Relaxed structures from a DFT study of interstitial Cu in Pb2ZrTiO6 (R3m)

They can include metastable forms and reference structures, such as a clean host or a free molecule. Learned potentials proposed many of the starting structures, and made any amorphous part.

A periodic cell (1 Cu, 78 O, 26 Pb, 13 Ti and 13 Zr atoms, charge -1), relaxed in r2SCAN:
131
Lattice="11.4679 -3.3105 4.7477 8.6009 1.6552 -9.4954 2.867 8.2762 9.4954" pbc="T T T"
O 9.964 2.418 -7.615
Ti 8.587 1.669 -6.269
O 10.01 0.805 -5.327
O 7.136 0.891 -5.325
O 8.626 3.323 -5.344
O 12.932 0.94 -5.243
Pb 11.504 3.284 -4.808
Zr 11.476 -0.011 -3.912
Zr 17.199 0.076 -3.865
Zr 8.612 4.922 -3.858
O 15.696 -0.897 -2.904
O 18.716 -0.888 -2.906
O 12.997 -0.848 -2.857
O 11.466 1.723 -2.882
O 5.558 1.775 -2.949
O 7.104 3.991 -2.909
O 12.905 3.997 -2.899
O 10.213 4.069 -2.932
O 17.204 1.758 -2.786
Pb 8.614 1.507 -2.481
Pb 14.272 1.652 -2.467
Ti 5.687 3.264 -1.588
Ti 14.326 -1.635 -1.51
Ti 11.475 3.324 -1.548
Ti 17.215 3.314 -1.487
Cu 9.406 6.16 -1.433
O 7.025 2.219 -0.689
O 2.88 0.048 -0.596
O 8.701 0.017 -0.552
O 14.413 -0.007 -0.552
O 12.904 2.388 -0.623
O 10.083 2.467 -0.561
O 4.235 2.556 -0.597
O 12.88 7.514 -0.588
O 18.623 2.432 -0.543
O 15.759 2.559 -0.548
O 11.704 4.911 -0.536
O 10.019 7.767 -0.467
Pb 17.185 0.01 -0.096
Pb 5.777 0.087 -0.078
Pb 11.395 0.113 -0.084
Pb 14.245 5.022 -0.078
Pb 11.446 9.866 -0.062
Pb 8.344 4.536 0.033
Zr 14.337 1.692 0.845
Zr 11.308 6.552 0.785
Zr 2.85 1.661 0.888
Zr 8.586 1.779 0.892
O 7.134 0.721 1.813
O 10.121 0.777 1.84
O 14.164 3.457 1.846
O 19.893 3.482 1.751
O 13.014 5.91 1.814
O 18.746 5.897 1.835
O 11.516 -1.534 1.923
O 12.817 0.834 1.883
O 4.452 0.899 1.862
O 15.864 0.869 1.879
O 2.878 3.426 1.884
O 7.308 5.743 1.87
O 15.733 5.681 1.897
O 11.513 8.34 1.865
O 10.025 5.599 1.989
Pb 8.521 -1.399 2.229
Pb 14.034 8.137 2.194
Pb 14.289 -1.585 2.284
Pb 11.579 3.295 2.276
Pb 5.681 3.362 2.323
Pb 17.307 3.352 2.269
Pb 8.57 8.298 2.302
O 8.672 3.146 2.464
Ti 5.687 0.004 3.228
Ti 11.473 0.022 3.236
Ti 14.368 4.959 3.229
Ti 20.017 5.244 3.183
Ti 8.657 4.926 3.309
O 5.838 1.733 4.13
O 12.837 4.238 4.149
O 18.541 4.359 4.119
O 20.019 6.79 4.136
O 12.901 -0.752 4.197
O 7.184 -0.733 4.175
O 10.014 -0.703 4.195
O 17.368 1.619 4.164
O 11.426 1.74 4.152
O 4.256 4.127 4.221
O 15.704 4.051 4.174
O 14.365 6.626 4.158
O 8.607 6.69 4.17
O 7.072 4.353 4.265
O 9.987 4.291 4.47
Pb 8.691 1.672 4.572
Pb 5.824 6.576 4.625
Pb 14.386 1.643 4.714
Pb 11.452 6.563 4.692
Pb 17.233 6.634 4.688
Zr 5.814 3.267 5.607
Zr 11.501 3.325 5.637
Zr 17.273 3.311 5.587
Zr 8.584 8.266 5.598
O 15.77 2.402 6.612
O 13.069 2.481 6.603
O 5.606 5.046 6.638
O 17.164 5.058 6.596
O 4.338 7.379 6.627
O 7.061 7.355 6.597
O 12.83 7.409 6.621
O 10.139 7.509 6.646
O 10.058 2.401 6.695
O 7.351 2.538 6.655
O 11.468 5.084 6.685
Pb 3.257 5.159 6.835
Pb 8.706 4.884 7.037
Pb 11.433 0.045 7.067
Pb 14.406 4.965 7.054
Ti 14.321 1.667 8.004
Ti 11.492 6.638 8.01
Ti 5.774 6.675 7.996
O 12.866 0.875 8.912
O 8.728 3.343 8.943
O 14.363 3.324 8.925
O 7.125 5.776 8.935
O 12.924 5.817 8.937
O 15.771 5.81 8.923
O 18.624 5.764 8.872
O 10.023 5.879 8.935
Pb 11.432 3.347 9.395
Zr 8.555 5.034 10.362
Zr 14.325 5.036 10.363
O 12.816 4.097 11.346
O 8.586 6.747 11.421

A periodic cell (1 Cu, 36 O, 12 Pb, 6 Ti and 6 Zr atoms, charge +1), relaxed in r2SCAN:
61
Lattice="5.7339 -6.621 -4.7477 -2.867 8.2762 -4.7477 5.7339 6.621 4.7477" pbc="T T T"
O 4.192 2.526 -7.577
O 3.052 0.064 -7.529
Ti 2.867 1.634 -6.235
Cu 1.336 4.256 -6.248
O 2.745 3.292 -5.265
O 4.345 5.741 -5.277
O 5.538 -1.66 -5.237
O 4.296 0.917 -5.231
O 7.171 5.829 -5.246
O 1.392 6.034 -5.096
Pb 2.988 -1.622 -4.8
Pb 5.668 3.399 -4.783
Zr 5.754 0.042 -3.868
Zr 2.818 4.976 -3.874
Zr 8.549 4.992 -3.842
Pb 6.243 -3.149 -2.864
O 4.294 3.99 -2.871
O 7.185 8.813 -2.894
O 7.183 -0.945 -2.827
O 4.143 -0.786 -2.822
O 5.711 1.746 -2.793
O 7.015 4.141 -2.807
O 3.018 6.689 -2.782
O 1.518 8.964 -2.812
O 4.231 9.063 -2.827
O 1.316 4.184 -2.719
Pb 3.063 1.742 -2.519
Pb -0.078 6.508 -2.482
Pb 8.683 1.635 -2.418
Pb 5.679 6.711 -2.444
Ti 8.662 -1.649 -1.477
Ti 0.052 3.307 -1.497
Ti 5.784 3.32 -1.472
Ti 2.802 8.238 -1.513
Ti 2.872 -1.569 -1.448
O 8.474 -0.002 -0.553
O 2.705 0.064 -0.543
O 10.028 2.423 -0.522
O 4.275 2.465 -0.549
O 7.144 2.522 -0.481
O 5.564 4.949 -0.505
O 7.215 7.341 -0.513
O 1.472 7.381 -0.511
O 4.332 7.507 -0.486
O 2.898 9.911 -0.509
O 4.304 12.408 -0.502
O 1.365 2.586 -0.387
Pb 5.871 -0.048 -0.076
Pb 3.053 4.994 -0.127
Pb 0.098 0.042 -0.039
Pb 5.337 9.712 0.026
Zr 2.962 1.607 0.881
Zr 8.638 1.629 0.873
Zr 5.795 6.583 0.911
O 2.883 3.399 1.911
O 7.179 5.597 1.938
O 4.174 5.804 1.926
O 4.303 10.651 1.937
O 8.628 3.349 2.004
O 5.731 8.347 1.965
Pb 5.917 3.329 2.321

A periodic cell (1 Cu, 36 O, 12 Pb, 6 Ti and 6 Zr atoms, charge +2, net moment 1 μB), relaxed in HSE06:
61
Lattice="5.7339 -6.621 -4.7477 -2.867 8.2762 -4.7477 5.7339 6.621 4.7477" pbc="T T T"
O 4.199 2.447 -7.608
Cu 1.372 4.101 -6.438
Ti 2.944 1.6 -6.253
O 4.258 0.83 -5.268
O 2.727 3.263 -5.3
O 1.366 5.725 -5.334
O 7.151 5.747 -5.327
O 4.35 5.753 -5.3
O 5.62 -1.72 -5.199
Pb 3.062 -1.611 -4.803
Pb 5.761 3.466 -4.811
Zr 5.781 0.078 -3.875
Zr 2.849 4.938 -3.926
Zr 8.573 5.048 -3.854
Pb 6.279 -3.016 -2.863
O 4.163 -0.79 -2.866
O 5.668 1.775 -2.854
O 4.256 3.999 -2.874
O 6.981 4.182 -2.871
O 2.759 6.678 -2.899
O 8.5 6.768 -2.854
O 4.164 9.022 -2.893
O 7.194 -0.902 -2.821
O 1.261 4.14 -2.798
O 1.477 9.005 -2.811
O 7.136 9.104 -2.78
Pb 8.755 1.68 -2.47
Pb 3.096 1.752 -2.517
Pb 0.216 6.608 -2.491
Pb 5.821 6.712 -2.413
Ti 2.832 -1.588 -1.489
Ti 8.678 -1.627 -1.483
Ti 0.063 3.328 -1.471
Ti 5.772 3.327 -1.512
Ti 2.865 8.299 -1.502
O 4.285 2.45 -0.578
O 10.008 2.422 -0.566
O 7.122 2.514 -0.558
O 1.44 7.385 -0.576
O 2.826 -0.052 -0.496
O 8.57 -0.039 -0.534
O 1.341 2.469 -0.466
O 5.575 4.941 -0.541
O 7.187 7.347 -0.544
O 4.268 7.448 -0.54
O 2.867 9.884 -0.507
O 4.274 12.401 -0.534
Pb 3.099 5.047 -0.154
Pb 5.802 -0.07 -0.05
Pb 0.089 0.154 -0.033
Pb 5.403 9.787 0.139
Zr 8.531 1.638 0.769
Zr 2.953 1.62 0.863
Zr 5.826 6.58 0.88
O 8.621 3.319 1.95
O 2.836 3.401 1.854
O 7.194 5.608 1.937
O 4.201 5.755 1.882
O 5.635 8.331 1.913
O 4.246 10.656 1.941
Pb 5.84 3.368 2.332

A periodic cell (1 Cu, 36 O, 12 Pb, 6 Ti and 6 Zr atoms, charge +1), relaxed in HSE06:
61
Lattice="5.7339 -6.621 -4.7477 -2.867 8.2762 -4.7477 5.7339 6.621 4.7477" pbc="T T T"
O 4.153 2.451 -7.573
Ti 2.917 1.673 -6.211
O 5.676 -1.651 -5.327
O 4.258 0.843 -5.276
O 2.75 3.299 -5.261
O 4.328 5.73 -5.275
O 1.45 5.825 -5.266
O 7.15 5.81 -5.264
Pb 2.986 -1.744 -4.77
Pb 0.204 3.354 -4.842
Pb 5.869 3.314 -4.745
Pb 2.481 8.068 -4.664
Zr 5.754 -0.029 -3.898
Zr 8.612 5.01 -3.86
Zr 2.931 4.93 -3.825
O 7.205 -1.006 -2.867
O 4.244 -0.913 -2.873
O 1.327 4.091 -2.852
O 7.165 9.003 -2.869
O 5.684 1.698 -2.8
Pb 9.132 1.882 -2.755
O 4.341 4.004 -2.809
O 7.044 4.132 -2.836
O 2.798 6.696 -2.807
O 8.523 6.727 -2.824
O 1.443 9.041 -2.837
O 4.182 9.098 -2.74
Pb 5.93 6.728 -2.469
Pb 5.672 -3.197 -2.403
Pb 3.086 1.674 -2.407
Pb 0.095 6.642 -2.404
Pb 2.789 11.475 -2.444
Cu 7.047 0.833 -1.556
Ti 2.786 -1.681 -1.494
Ti 8.606 -1.692 -1.451
Ti 0.086 3.325 -1.455
Ti 2.93 8.271 -1.456
Ti 5.74 3.393 -1.435
O 10.059 2.487 -0.551
O 8.578 -0.051 -0.498
O 2.933 -0.023 -0.526
O 1.416 2.492 -0.512
O 4.287 2.51 -0.519
O 5.661 5.006 -0.536
O 1.394 7.435 -0.546
O 7.127 7.473 -0.548
O 2.731 9.918 -0.503
O 4.325 12.385 -0.522
O 7.109 2.637 -0.411
O 4.213 7.494 -0.425
Pb 11.392 0.085 0.005
Pb 2.979 5.034 0.03
Zr 8.528 1.644 0.88
Zr 2.801 1.691 0.911
Zr 5.831 6.575 0.9
O 2.963 3.39 1.939
O 8.666 3.383 1.934
O 7.275 5.698 1.938
O 4.232 5.774 1.898
O 5.704 8.363 1.906
O 4.325 10.66 1.9

A periodic cell (1 Cu, 36 O, 12 Pb, 6 Ti and 6 Zr atoms, charge -1), relaxed in HSE06:
61
Lattice="5.7339 -6.621 -4.7477 -2.867 8.2762 -4.7477 5.7339 6.621 4.7477" pbc="T T T"
O 4.21 2.347 -7.652
Ti 2.916 1.724 -6.221
O 5.86 -1.768 -5.276
O 4.325 0.825 -5.312
O 2.9 3.314 -5.282
O 1.337 5.804 -5.238
O 4.166 5.826 -5.188
O 6.942 5.757 -5.007
Pb 5.823 3.434 -4.852
Zr 8.661 4.984 -3.879
Zr 5.773 -0.027 -3.848
Zr 2.841 5.007 -3.793
O 1.285 3.863 -3.009
O 2.918 6.948 -3.02
O 5.83 1.705 -2.863
O 7.193 3.967 -2.873
O 4.446 4.099 -2.858
O 4.201 -0.873 -2.828
O 8.503 6.653 -2.774
O 1.341 9.011 -2.811
O 7.187 9.047 -2.77
O 4.117 9.325 -2.818
O 7.126 -0.899 -2.63
Pb 2.531 1.491 -2.63
O 8.381 -3.441 -2.505
Pb 8.463 1.862 -2.506
Pb 6.012 6.697 -2.504
Pb 0.01 6.96 -2.506
Pb 5.967 -3.173 -2.413
Ti 5.705 3.282 -1.558
Ti 2.899 8.331 -1.595
Ti 2.956 -1.636 -1.494
Ti -0.062 3.318 -1.532
Ti 8.551 -1.572 -1.233
Pb 2.67 5.159 -0.916
O 1.397 2.384 -0.618
O 7.219 2.481 -0.586
O 5.937 4.953 -0.607
O 1.49 7.349 -0.586
O 4.254 7.461 -0.603
O 2.772 9.954 -0.576
O 4.213 12.48 -0.565
O 2.76 -0.019 -0.547
O 4.42 2.429 -0.517
O 10.064 2.405 -0.545
O 7.196 7.507 -0.491
O 8.385 -0.059 -0.228
Pb 0.144 0.032 -0.125
Pb 5.836 0.081 -0.147
Pb 8.395 5.096 -0.083
Pb 5.832 9.763 -0.071
Zr 2.896 1.758 0.785
Zr 8.69 1.722 0.875
Zr 5.482 6.499 0.871
Cu 3.64 4.451 1.196
O 7.191 5.848 1.827
O 5.71 8.268 1.832
O 8.437 3.467 1.905
O 4.331 10.613 1.928
Pb 6.045 3.209 2.291
O 4.26 5.867 2.394

A periodic cell (1 Cu, 36 O, 12 Pb, 6 Ti and 6 Zr atoms, charge +2, net moment 1 μB), relaxed in DD-RSH-CAM:
61
Lattice="5.7339 -6.621 -4.7477 -2.867 8.2762 -4.7477 5.7339 6.621 4.7477" pbc="T T T"
O 4.205 2.43 -7.606
Cu 1.364 4.096 -6.447
Ti 2.941 1.597 -6.244
O 4.25 0.829 -5.265
O 2.731 3.265 -5.316
O 1.351 5.715 -5.337
O 4.346 5.769 -5.315
O 7.149 5.75 -5.324
O 5.628 -1.718 -5.218
Pb 3.076 -1.619 -4.773
Pb 5.752 3.47 -4.784
Pb 2.923 8.186 -4.773
Zr 5.774 0.086 -3.875
Zr 2.835 4.93 -3.919
Zr 8.567 5.058 -3.844
O 4.176 -0.812 -2.868
O 4.262 4 -2.891
O 6.987 4.162 -2.873
O 2.745 6.67 -2.905
O 4.165 9.001 -2.905
Pb 6.309 -2.996 -2.84
O 7.201 -0.907 -2.843
O 5.662 1.775 -2.85
O 1.268 4.117 -2.792
O 8.501 6.765 -2.842
O 1.488 9.006 -2.824
O 7.136 9.109 -2.804
Pb 8.76 1.696 -2.459
Pb 3.106 1.756 -2.498
Pb 0.219 6.608 -2.471
Pb 5.817 6.725 -2.393
Ti 2.832 -1.588 -1.485
Ti 8.684 -1.625 -1.482
Ti 0.058 3.324 -1.462
Ti 5.77 3.325 -1.511
Ti 2.862 8.302 -1.504
O 8.577 -0.03 -0.561
O 9.993 2.438 -0.578
O 4.272 2.47 -0.583
O 7.116 2.506 -0.571
O 5.588 4.946 -0.553
O 1.432 7.401 -0.581
O 4.262 7.447 -0.555
O 2.841 -0.049 -0.506
O 1.328 2.465 -0.466
O 7.176 7.359 -0.549
O 2.882 9.89 -0.533
O 4.262 12.42 -0.543
Pb 3.125 5.054 -0.135
Pb 0.085 0.165 0.002
Pb 5.4 9.783 0.163
Zr 8.52 1.633 0.762
Zr 2.952 1.612 0.868
Zr 5.829 6.574 0.89
O 8.608 3.308 1.941
O 2.826 3.394 1.857
O 7.212 5.623 1.931
O 4.21 5.735 1.879
O 5.626 8.329 1.902
O 4.253 10.657 1.916
Pb 5.854 3.371 2.353

A periodic cell (1 Cu, 36 O, 12 Pb, 6 Ti and 6 Zr atoms, charge +1), relaxed in DD-RSH-CAM:
61
Lattice="5.7339 -6.621 -4.7477 -2.867 8.2762 -4.7477 5.7339 6.621 4.7477" pbc="T T T"
O 4.156 2.444 -7.58
Ti 2.911 1.68 -6.217
O 5.7 -1.655 -5.33
O 4.248 0.828 -5.301
O 2.761 3.296 -5.265
O 1.441 5.824 -5.282
O 4.324 5.75 -5.28
O 7.152 5.766 -5.291
Pb 0.212 3.339 -4.814
Pb 2.99 -1.756 -4.748
Pb 5.866 3.308 -4.72
Pb 2.457 8.089 -4.647
Zr 5.742 -0.023 -3.906
Zr 8.617 5.013 -3.856
Zr 2.939 4.933 -3.82
O 4.254 -0.927 -2.886
O 1.336 4.087 -2.861
O 7.174 9.028 -2.863
O 7.215 -0.943 -2.846
O 5.641 1.714 -2.838
O 4.353 4.042 -2.8
O 7.051 4.119 -2.846
O 2.761 6.704 -2.821
O 8.485 6.726 -2.837
O 1.438 9.059 -2.847
Pb 9.131 1.909 -2.707
O 4.188 9.078 -2.739
Pb 5.671 -3.19 -2.367
Pb 3.091 1.685 -2.389
Pb 0.087 6.651 -2.387
Pb 5.941 6.734 -2.447
Pb 2.781 11.468 -2.414
Cu 7.039 0.76 -1.573
Ti 2.786 -1.681 -1.496
Ti 0.1 3.335 -1.461
Ti 8.614 -1.687 -1.439
Ti 5.747 3.386 -1.434
Ti 2.927 8.268 -1.448
O 10.073 2.496 -0.568
O 1.384 7.448 -0.563
O 7.122 7.492 -0.555
O 8.646 -0.087 -0.461
O 2.949 -0.031 -0.532
O 1.415 2.486 -0.527
O 4.289 2.517 -0.534
O 7.115 2.578 -0.46
O 5.696 4.987 -0.524
O 2.749 9.908 -0.51
O 4.317 12.393 -0.534
O 4.2 7.469 -0.436
Pb 11.36 0.096 0.024
Pb 2.997 5.038 0.054
Zr 8.512 1.633 0.888
Zr 2.789 1.705 0.915
Zr 5.838 6.574 0.906
O 2.931 3.408 1.922
O 8.64 3.385 1.912
O 7.289 5.72 1.939
O 4.248 5.762 1.9
O 5.689 8.366 1.894
O 4.324 10.66 1.894

A periodic cell (1 Cu, 36 O, 12 Pb, 6 Ti and 6 Zr atoms, charge -1), relaxed in DD-RSH-CAM:
61
Lattice="5.7339 -6.621 -4.7477 -2.867 8.2762 -4.7477 5.7339 6.621 4.7477" pbc="T T T"
O 4.212 2.329 -7.661
Ti 2.918 1.724 -6.223
O 5.864 -1.768 -5.287
O 4.325 0.827 -5.323
O 2.9 3.304 -5.291
O 1.352 5.828 -5.242
O 4.201 5.819 -5.188
O 6.952 5.761 -5.03
Pb 0.107 3.156 -4.795
Pb 5.802 3.457 -4.822
Zr 8.66 4.979 -3.873
Zr 5.765 -0.023 -3.824
Zr 2.842 5.008 -3.792
O 1.284 3.857 -3.001
O 2.949 6.954 -3.019
O 5.825 1.709 -2.851
O 7.181 3.976 -2.876
O 4.447 4.099 -2.858
O 4.184 -0.867 -2.832
O 8.509 6.66 -2.799
O 1.353 8.997 -2.826
O 7.2 9.044 -2.793
O 4.125 9.325 -2.821
O 7.11 -0.904 -2.618
Pb 2.525 1.495 -2.594
O 8.377 -3.46 -2.535
Pb 8.446 1.884 -2.486
Pb 6.019 6.695 -2.476
Pb 0.003 6.947 -2.468
Pb 6.003 -3.173 -2.402
Pb 3.196 11.474 -2.434
Ti 2.905 8.332 -1.593
Ti 2.957 -1.648 -1.491
Ti -0.068 3.318 -1.525
Ti 5.686 3.287 -1.544
Ti 8.569 -1.561 -1.251
Pb 2.623 5.189 -0.911
O 2.75 -0.026 -0.566
O 1.383 2.369 -0.627
O 10.048 2.417 -0.553
O 7.206 2.495 -0.59
O 5.911 4.954 -0.604
O 1.493 7.352 -0.599
O 4.251 7.468 -0.609
O 2.784 9.953 -0.591
O 4.226 12.465 -0.569
O 4.398 2.455 -0.505
O 7.203 7.504 -0.522
O 8.399 -0.051 -0.255
Pb 0.133 0.019 -0.096
Pb 5.848 0.075 -0.114
Pb 8.387 5.101 -0.058
Zr 2.89 1.728 0.796
Zr 8.696 1.722 0.879
Zr 5.466 6.506 0.883
Cu 3.683 4.405 1.151
O 7.183 5.855 1.808
O 5.715 8.273 1.819
O 8.436 3.469 1.903
O 4.332 10.607 1.925
O 4.253 5.855 2.371

A periodic cell (36 O, 12 Pb, 6 Ti and 6 Zr atoms), relaxed in DD-RSH-CAM:
60
Lattice="5.7339 -6.621 -4.7477 -2.867 8.2762 -4.7477 5.7339 6.621 4.7477" pbc="T T T"
O 4.188 2.417 -7.622
Ti 2.928 1.672 -6.235
O 5.734 -1.665 -5.344
O 4.268 0.837 -5.313
O 2.818 3.306 -5.329
O 1.428 5.805 -5.341
O 4.31 5.8 -5.324
O 7.153 5.797 -5.339
Pb 2.957 -1.647 -4.732
Pb 0.084 3.301 -4.741
Pb 5.803 3.308 -4.734
Pb 8.529 8.287 -4.733
Zr 5.795 0.005 -3.872
Zr 2.916 4.973 -3.868
Zr 8.651 4.958 -3.873
O 4.263 -0.889 -2.902
O 7.277 -0.901 -2.882
O 5.724 1.748 -2.889
O 1.342 4.11 -2.898
O 4.368 4.064 -2.877
O 7.074 4.104 -2.895
O 2.785 6.725 -2.883
O 8.511 6.707 -2.883
O 4.193 9.048 -2.87
O 7.212 9.04 -2.905
O 1.489 9.065 -2.912
Pb 5.645 -3.236 -2.398
Pb 3.005 1.674 -2.408
Pb 8.73 1.692 -2.409
Pb 0.149 6.621 -2.413
Pb 5.924 6.643 -2.419
Ti 2.833 -1.651 -1.487
Ti 8.587 -1.642 -1.491
Ti 0.045 3.314 -1.502
Ti 5.776 3.325 -1.49
Ti 2.932 8.268 -1.492
O 2.912 -0.007 -0.592
O 8.634 -0.008 -0.59
O 1.439 2.497 -0.587
O 4.329 2.479 -0.585
O 7.173 2.488 -0.587
O 10.065 2.472 -0.591
O 5.74 4.954 -0.582
O 1.426 7.451 -0.597
O 4.272 7.469 -0.552
O 7.159 7.462 -0.586
O 2.82 9.932 -0.589
O 4.318 12.424 -0.561
Pb 5.649 0.017 0.003
Pb 2.958 4.978 0.016
Zr 2.827 1.656 0.876
Zr 8.565 1.665 0.882
Zr 5.794 6.615 0.882
O 2.937 3.403 1.853
O 8.655 3.407 1.861
O 4.251 5.749 1.855
O 7.292 5.74 1.87
O 5.731 8.371 1.853
O 4.366 10.67 1.867
Pb 5.609 3.284 2.344

A periodic cell (1 Cu, 36 O, 12 Pb, 6 Ti and 6 Zr atoms, charge +3), relaxed in HSE06:
61
Lattice="5.7339 -6.621 -4.7477 -2.867 8.2762 -4.7477 5.7339 6.621 4.7477" pbc="T T T"
O 4.214 2.402 -7.624
Cu 1.381 4.1 -6.449
Ti 2.946 1.571 -6.299
O 2.672 3.321 -5.392
O 1.365 5.61 -5.402
O 4.228 0.83 -5.262
O 7.144 5.715 -5.332
O 4.344 5.792 -5.311
O 5.665 -1.708 -5.221
Pb 3.126 -1.57 -4.863
Pb 5.817 3.471 -4.837
Zr 5.798 0.099 -3.872
Zr 2.864 4.944 -3.931
Zr 8.591 5.06 -3.87
Pb 6.299 -2.97 -2.903
O 4.206 -0.843 -2.882
O 4.271 3.992 -2.908
O 7.007 4.158 -2.879
O 2.721 6.666 -2.919
O 8.452 6.79 -2.862
O 4.184 8.984 -2.9
O 7.248 -0.878 -2.843
O 5.679 1.772 -2.831
O 1.286 4.075 -2.819
O 1.501 9.02 -2.833
O 7.152 9.213 -2.738
Pb 8.793 1.729 -2.501
Pb 3.104 1.791 -2.523
Pb 0.24 6.666 -2.499
Pb 5.795 6.67 -2.422
Ti 2.811 -1.575 -1.537
Ti 8.678 -1.622 -1.479
Ti 0.071 3.341 -1.474
Ti 5.782 3.327 -1.526
Ti 2.881 8.322 -1.503
O 4.277 2.479 -0.583
O 10.003 2.456 -0.558
O 5.593 4.966 -0.591
O 1.418 7.43 -0.587
O 7.17 7.379 -0.558
O 2.872 -0.077 -0.515
O 8.64 -0.032 -0.528
O 1.343 2.438 -0.478
O 7.118 2.53 -0.527
O 4.251 7.424 -0.538
O 2.868 9.889 -0.513
O 4.259 12.442 -0.548
Pb 3.122 5.076 -0.159
Pb 5.787 -0.053 -0.051
Pb 0.134 0.182 -0.107
Pb 5.435 9.778 0.158
Zr 8.51 1.629 0.729
Zr 2.953 1.631 0.855
Zr 5.835 6.577 0.859
O 2.848 3.386 1.869
O 7.241 5.578 1.892
O 4.263 5.685 1.878
O 5.613 8.302 1.924
O 4.258 10.668 1.942
O 8.697 3.253 2.017
Pb 5.764 3.405 2.316

A periodic cell (1 Cu, 36 O, 12 Pb, 6 Ti and 6 Zr atoms, charge +1), relaxed in HSE06:
61
Lattice="5.7339 -6.621 -4.7477 -2.867 8.2762 -4.7477 5.7339 6.621 4.7477" pbc="T T T"
O 4.236 2.464 -7.594
Cu 1.317 4.134 -6.306
Ti 2.872 1.621 -6.198
O 5.599 -1.669 -5.253
O 4.286 0.843 -5.267
O 4.327 5.793 -5.3
O 7.147 5.806 -5.258
O 2.846 3.257 -5.24
O 1.379 5.945 -5.161
Pb 2.988 8.191 -4.77
Pb 3 -1.652 -4.747
Pb 5.653 3.397 -4.742
Zr 5.748 0.046 -3.86
Zr 2.799 4.956 -3.869
Zr 8.539 5.006 -3.838
O 4.302 4.041 -2.868
O 7.206 8.925 -2.868
O 4.247 9.021 -2.868
Pb 6.253 -3.081 -2.754
O 7.19 -0.926 -2.85
O 4.179 -0.836 -2.84
O 5.65 1.755 -2.823
O 7.027 4.105 -2.826
O 2.936 6.69 -2.815
O 8.7 6.702 -2.808
O 1.542 9.011 -2.814
O 1.32 4.126 -2.743
Pb 3.06 1.764 -2.468
Pb 8.69 1.674 -2.403
Pb -0.08 6.514 -2.444
Pb 5.669 6.731 -2.399
Ti 8.687 -1.637 -1.46
Ti 0.062 3.308 -1.458
Ti 5.783 3.328 -1.465
Ti 2.789 8.25 -1.497
Ti 2.876 -1.574 -1.433
O 8.543 0.001 -0.576
O 4.258 2.509 -0.552
O 2.796 0.04 -0.536
O 7.123 2.497 -0.522
O 9.994 2.472 -0.548
O 5.613 4.951 -0.516
O 1.456 7.422 -0.524
O 7.195 7.388 -0.524
O 4.311 7.48 -0.515
O 2.929 9.908 -0.525
O 4.29 12.441 -0.519
O 1.346 2.525 -0.425
Pb 3.066 5.003 -0.091
Pb 0.116 0.066 0.025
Pb 5.342 9.728 0.086
Zr 2.964 1.613 0.901
Zr 8.623 1.625 0.853
Zr 5.802 6.584 0.922
O 2.838 3.397 1.905
O 8.551 3.353 1.949
O 7.21 5.659 1.938
O 4.196 5.753 1.897
O 5.661 8.349 1.943
O 4.308 10.696 1.914
Pb 5.947 3.332 2.339

A periodic cell (1 Cu, 36 O, 12 Pb, 6 Ti and 6 Zr atoms, charge +3), relaxed in DD-RSH-CAM:
61
Lattice="5.7339 -6.621 -4.7477 -2.867 8.2762 -4.7477 5.7339 6.621 4.7477" pbc="T T T"
O 4.209 2.407 -7.628
Cu 1.382 4.101 -6.454
Ti 2.941 1.575 -6.297
O 2.658 3.323 -5.402
O 1.362 5.597 -5.412
O 4.228 0.828 -5.271
O 7.146 5.722 -5.336
O 4.352 5.793 -5.317
O 5.665 -1.714 -5.228
Pb 3.127 -1.558 -4.844
Pb 5.82 3.472 -4.812
Pb 2.914 8.224 -4.775
Zr 5.795 0.106 -3.869
Zr 2.859 4.939 -3.927
Zr 8.589 5.069 -3.864
Pb 6.312 -2.964 -2.9
O 7.243 -0.886 -2.853
O 4.207 -0.842 -2.888
O 4.27 3.99 -2.914
O 7.003 4.166 -2.883
O 2.716 6.664 -2.93
O 8.456 6.794 -2.863
O 4.175 8.986 -2.911
O 5.683 1.78 -2.841
O 1.286 4.077 -2.818
O 1.499 9.013 -2.84
O 7.146 9.228 -2.734
Pb 8.79 1.727 -2.477
Pb 3.104 1.796 -2.498
Pb 0.243 6.654 -2.476
Pb 5.798 6.666 -2.396
Ti 2.814 -1.58 -1.535
Ti 8.672 -1.622 -1.475
Ti 0.071 3.338 -1.477
Ti 5.783 3.325 -1.524
Ti 2.879 8.323 -1.506
O 4.282 2.476 -0.59
O 10.007 2.451 -0.574
O 5.595 4.96 -0.593
O 1.421 7.429 -0.593
O 4.25 7.428 -0.552
O 7.176 7.369 -0.565
O 4.256 12.445 -0.557
O 2.87 -0.08 -0.52
O 8.635 -0.03 -0.541
O 1.342 2.44 -0.485
O 7.124 2.524 -0.545
O 2.869 9.89 -0.525
Pb 0.135 0.184 -0.083
Pb 3.131 5.078 -0.14
Pb 5.422 9.775 0.169
Zr 8.508 1.63 0.728
Zr 2.953 1.624 0.86
Zr 5.841 6.573 0.869
O 2.842 3.385 1.859
O 7.248 5.582 1.894
O 4.264 5.686 1.872
O 5.619 8.305 1.908
O 4.259 10.668 1.925
O 8.71 3.244 2.017
Pb 5.766 3.406 2.341
